Relaxed structures: WNbS2Se2

In WNbS2Se2, a fraction x of the Se atoms was replaced by Te. Every composition used one cell of 12 atoms with 4 of these sites, and the atoms and the lattice relaxed.

WNbS2Se2 (Cm), relaxed in r2SCAN+rVV10:
{"group": "Cm", "cell": {"a": 5.748, "b": 3.319, "c": 12.737, "beta": 98.66}, "sites": [["Nb", "2a", 0.4953, 0.5, 0.987], ["S", "2a", 0.2888, 0, 0.8655], ["S", "2a", 0.3764, 0.5, 0.6289], ["Se", "2a", 0.2926, 0.5, 0.3776], ["Se", "2a", 0.3746, 0, 0.1247], ["W", "2a", 0.0035, 0.5, 0.5103]]}

WNbS2Se2 (Cm), relaxed in rVV10:
{"group": "Cm", "cell": {"a": 5.826, "b": 3.364, "c": 12.742, "beta": 98.76}, "sites": [["Nb", "2a", 0.0049, 0, 0.0136], ["S", "2a", 0.123, 0, 0.369], ["S", "2a", 0.2116, 0.5, 0.1363], ["Se", "2a", 0.1248, 0.5, 0.8735], ["Se", "2a", 0.2081, 0, 0.6245], ["W", "2a", 0.4963, 0, 0.4891]]}

W2Nb2S4TeSe3 (Pm), relaxed in rVV10:
{"group": "Pm", "cell": {"a": 5.857, "b": 3.36, "c": 13.16, "beta": 98.76}, "sites": [["Nb", "1a", 0.0125, 0, 0.0236], ["Nb", "1b", 0.5001, 0.5, 0.0238], ["S", "1a", 0.1217, 0, 0.3672], ["S", "1a", 0.7165, 0, 0.1404], ["S", "1b", 0.2093, 0.5, 0.1423], ["S", "1b", 0.6219, 0.5, 0.3671], ["Se", "1a", 0.2074, 0, 0.6141], ["Se", "1a", 0.6298, 0, 0.8896], ["Se", "1b", 0.7054, 0.5, 0.6148], ["Te", "1b", 0.1236, 0.5, 0.8624], ["W", "1a", 0.4949, 0, 0.4833], ["W", "1b", 0.9942, 0.5, 0.4836]]}

WNbS2TeSe (Pm), relaxed in rVV10:
{"group": "Pm", "cell": {"a": 5.899, "b": 3.412, "c": 13.181, "beta": 96.95}, "sites": [["Nb", "1a", 0.0148, 0, 0.0259], ["Nb", "1b", 0.5269, 0.5, 0.0241], ["S", "1a", 0.117, 0, 0.3666], ["S", "1a", 0.7132, 0, 0.1408], ["S", "1b", 0.2212, 0.5, 0.1401], ["S", "1b", 0.6143, 0.5, 0.3633], ["Se", "1b", 0.1525, 0.5, 0.8931], ["Se", "1b", 0.682, 0.5, 0.6077], ["Te", "1a", 0.1861, 0, 0.6265], ["Te", "1a", 0.6497, 0, 0.867], ["W", "1a", 0.4836, 0, 0.4788], ["W", "1b", 0.9761, 0.5, 0.4785]]}

W2Nb2S4Te3Se (Pm), relaxed in rVV10:
{"group": "Pm", "cell": {"a": 5.984, "b": 3.455, "c": 13.278, "beta": 98.7}, "sites": [["Nb", "1a", 0.9981, 0, 0.0283], ["Nb", "1b", 0.5219, 0.5, 0.0251], ["S", "1a", 0.1198, 0, 0.3626], ["S", "1a", 0.7092, 0, 0.1436], ["S", "1b", 0.2165, 0.5, 0.1361], ["S", "1b", 0.6199, 0.5, 0.3626], ["Se", "1a", 0.632, 0, 0.8908], ["Te", "1a", 0.2071, 0, 0.6193], ["Te", "1b", 0.1269, 0.5, 0.8774], ["Te", "1b", 0.7052, 0.5, 0.6197], ["W", "1a", 0.4906, 0, 0.4731], ["W", "1b", 0.9903, 0.5, 0.4737]]}

WNbS2Te2 (Cm), relaxed in r2SCAN+rVV10:
{"group": "Cm", "cell": {"a": 5.945, "b": 3.432, "c": 13.438, "beta": 98.47}, "sites": [["Nb", "2a", 0.0104, 0, 0.0319], ["S", "2a", 0.1217, 0, 0.3642], ["S", "2a", 0.2131, 0.5, 0.1407], ["Te", "2a", 0.128, 0.5, 0.8843], ["Te", "2a", 0.2044, 0, 0.6127], ["W", "2a", 0.491, 0, 0.4722]]}

WNbS2Te2 (Cm), relaxed in rVV10:
{"group": "Cm", "cell": {"a": 6.031, "b": 3.482, "c": 13.449, "beta": 98.58}, "sites": [["Nb", "2a", 0.0108, 0, 0.0327], ["S", "2a", 0.1211, 0, 0.3623], ["S", "2a", 0.2136, 0.5, 0.1424], ["Te", "2a", 0.1276, 0.5, 0.8827], ["Te", "2a", 0.205, 0, 0.6146], ["W", "2a", 0.4907, 0, 0.4714]]}
